Crystal record: WTaCSi (P3m1)

This crystal was built from WMoCSi (P3m1; itself made from MoC by substitution) by replacing Mo by Ta.

How was it computed?
We optimised the atoms and lattice with plane-wave PBEsol, keeping the symmetry. For comparison we relaxed it with the machine-learned potential PET-MAD-S 1.6.

Computing times, on virtual CPUs of a shared Intel Xeon (Granite Rapids) server
Method | k-points | One run
PBEsol | 14×14×6 | 42 s on 1 CPU
r2SCAN | 14×14×6 | 33 s on 1 CPU
PET-MAD-S 1.6 | n/a | under 1 s on 1 CPU
One run is the wall time to compute the 4-atom cell from scratch, at fixed geometry with those k-points, plus any analysis of its bands, orbitals and charges, which differs between methods.

The formation energy's elemental references include diamond-cubic C. The plasma energy is the unscreened one, from the bands' slopes on the Fermi surface, which was sampled on a fine grid of its own, and not on the k-mesh. It is not the plasmon's energy, which is shifted by transitions between bands. Among metals that have been measured, Drude fits to optical data mostly come within 10% of such values for simple and noble metals. They are up to about 40% lower for transition metals and their compounds, and lower still for strongly correlated ones. The mean over directions is a root mean square. Spin-orbit coupling can matter with Ta and W: in tests on metals with 5d elements, it lowered the plasma energy by 5% typically and 17% at most. The resistivity is only the part that phonons cause in a perfect, ordered crystal, by the Boltzmann equation with harmonic phonons and no thermal expansion. In tests, half of 39 compounds measured 1.2 to 2 times PBEsol's, in part from their defects. A third measured more, carbides often several times as much, and a few somewhat less. Spin-orbit coupling is left out, and can matter with Ta or W: in tests with Ta, W, Re, Ir and Pt, leaving it out put the resistivity 4 to 36% low. With a mean free path under about 3 nm a real metal's resistivity begins to saturate. That is left out, and may be why PBEsol puts titanium's and vanadium's about 25% high. The mean over directions is the inverse of the mean conductivity, and is near a polycrystal's value.

Where are the atoms?
The crystal is trigonal (P3m1). Its primitive cell in POSCAR format:
WTaCSi
1.0
2.9712 0 0
-1.4856 2.5732 0
0 0 6.7806
C Si Ta W
1 1 1 1
Direct
0.3333 0.6667 0.2412
0.3333 0.6667 0.7602
0 0 0.4568
0 0 0.0418

What is known of its stability?
At 0 K, PBEsol finds no imaginary vibration in a supercell of 72 atoms.

What does the calculation predict?
Method | Formation energy (eV/atom) | Volume per atom (Å³) | Resistivity from phonons at 300 K (mean over directions), in μΩ cm | Drude plasma energy (mean over directions), in eV
PBEsol | −0.208 | 12.96 | 70.4 | 4.08
PET-MAD-S 1.6 | −0.265 | 13.07 | n/a | n/a

It has no band gap in PBEsol, and the states at the Fermi level are mainly W d and Ta d. With denser meshes of phonons and over the Fermi surface, PBEsol gives a resistivity from phonons at 300 K (mean over directions) of 64.0 μΩ cm.